Relaxed structures: Co2PdNi

The amount of Cu in Co2PdNi was varied, by putting it in place of one Pd atom (next to 3 Co and 9 Pd) in cells of 32 and 16 atoms. In each cell the atoms and the lattice relaxed.

Co2PdNi (P3m1), spin-polarized, relaxed in r2SCAN (VASP):
{"group": "P3m1", "cell": {"a": 2.58, "c": 16.547}, "sites": [["Co", "1b", "1/3", "2/3", 0.0592], ["Co", "1c", "2/3", "1/3", 0.1764], ["Co", "1c", "2/3", "1/3", 0.7047], ["Co", "1c", "2/3", "1/3", 0.9417], ["Ni", "1b", "1/3", "2/3", 0.2935], ["Ni", "1b", "1/3", "2/3", 0.8231], ["Pd", "1b", "1/3", "2/3", 0.575], ["Pd", "1c", "2/3", "1/3", 0.4263]]}

Co2PdNi (P3m1), spin-polarized, relaxed in PBEsol (VASP):
{"group": "P3m1", "cell": {"a": 2.559, "c": 16.371}, "sites": [["Co", "1b", "1/3", "2/3", 0.0594], ["Co", "1c", "2/3", "1/3", 0.1769], ["Co", "1c", "2/3", "1/3", 0.7048], ["Co", "1c", "2/3", "1/3", 0.9414], ["Ni", "1b", "1/3", "2/3", 0.2938], ["Ni", "1b", "1/3", "2/3", 0.8227], ["Pd", "1b", "1/3", "2/3", 0.5744], ["Pd", "1c", "2/3", "1/3", 0.4266]]}

Cu substituting for Pd (next to 3 Co and 9 Pd) in Co2PdNi (P3m1), 12.5% Cu, spin-polarized, relaxed in r2SCAN (VASP):
{"group": "P3m1", "cell": {"a": 5.125, "c": 16.556}, "sites": [["Co", "1a", 0, 0, 0.0595], ["Co", "1c", "2/3", "1/3", 0.177], ["Co", "1c", "2/3", "1/3", 0.7042], ["Co", "1c", "2/3", "1/3", 0.9409], ["Co", "3d", 0.164, 0.328, 0.7034], ["Co", "3d", 0.1666, 0.3332, 0.1771], ["Co", "3d", 0.1668, 0.3335, 0.9413], ["Co", "3d", 0.5001, 0.0002, 0.0595], ["Cu", "1a", 0, 0, 0.5709], ["Ni", "1a", 0, 0, 0.2947], ["Ni", "1a", 0, 0, 0.8226], ["Ni", "3d", 0, 0.5, 0.2945], ["Ni", "3d", 0.0007, 0.5004, 0.822], ["Pd", "1c", "2/3", "1/3", 0.427], ["Pd", "3d", 0.1665, 0.333, 0.4284], ["Pd", "3d", 0.5002, 0.0004, 0.575]]}

Cu substituting for Pd (next to 3 Co and 9 Pd) in Co2PdNi (P3m1), 12.5% Cu, spin-polarized, relaxed in PBEsol (VASP):
{"group": "P3m1", "cell": {"a": 5.095, "c": 16.349}, "sites": [["Co", "1a", 0, 0, 0.0594], ["Co", "1c", "2/3", "1/3", 0.1774], ["Co", "1c", "2/3", "1/3", 0.704], ["Co", "1c", "2/3", "1/3", 0.9407], ["Co", "3d", 0, 0.5, 0.0595], ["Co", "3d", 0.1642, 0.3285, 0.7036], ["Co", "3d", 0.1666, 0.3331, 0.1775], ["Co", "3d", 0.1668, 0.3335, 0.941], ["Cu", "1a", 0, 0, 0.5714], ["Ni", "1a", 0, 0, 0.2949], ["Ni", "1a", 0, 0, 0.8222], ["Ni", "3d", 0, 0.5, 0.2947], ["Ni", "3d", 0.0004, 0.5002, 0.8217], ["Pd", "1c", "2/3", "1/3", 0.4273], ["Pd", "3d", 0.1665, 0.333, 0.4286], ["Pd", "3d", 0.5002, 0.0004, 0.5744]]}

Cu substituting for Pd (next to 3 Co and 9 Pd) in Co2PdNi (P3m1), 25% Cu, spin-polarized, relaxed in r2SCAN (VASP):
16
Lattice="2.5571 0 0 -1.2786 2.2145 0 0 0 33.0092" pbc="T T T"
Co 0 1.476 1.063
Co 1.279 0.738 3.016
Ni 0 1.476 4.965
Pd 1.279 0.738 7.194
Cu 0 1.476 9.431
Co 1.279 0.738 11.492
Ni 0 1.476 13.474
Co 1.279 0.738 15.447
Co 0 1.476 17.405
Co 1.279 0.738 19.357
Ni 0 1.476 21.305
Pd 1.279 0.738 23.516
Pd 0 1.476 25.998
Co 1.279 0.738 28.165
Ni 0 1.476 30.136
Co 1.279 0.738 32.109

Cu substituting for Pd (next to 3 Co and 9 Pd) in Co2PdNi (P3m1), 25% Cu, spin-polarized, relaxed in PBEsol (VASP):
16
Lattice="2.5374 0 0 -1.2687 2.1975 0 0 0 32.6337" pbc="T T T"
Co 0 1.465 1.05
Co 1.269 0.732 2.984
Ni 0 1.465 4.909
Pd 1.269 0.732 7.111
Cu 0 1.465 9.332
Co 1.269 0.732 11.373
Ni 0 1.465 13.308
Co 1.269 0.732 15.263
Co 0 1.465 17.208
Co 1.269 0.732 19.144
Ni 0 1.465 21.068
Pd 1.269 0.732 23.257
Pd 0 1.465 25.693
Co 1.269 0.732 27.844
Ni 0 1.465 29.785
Co 1.269 0.732 31.739
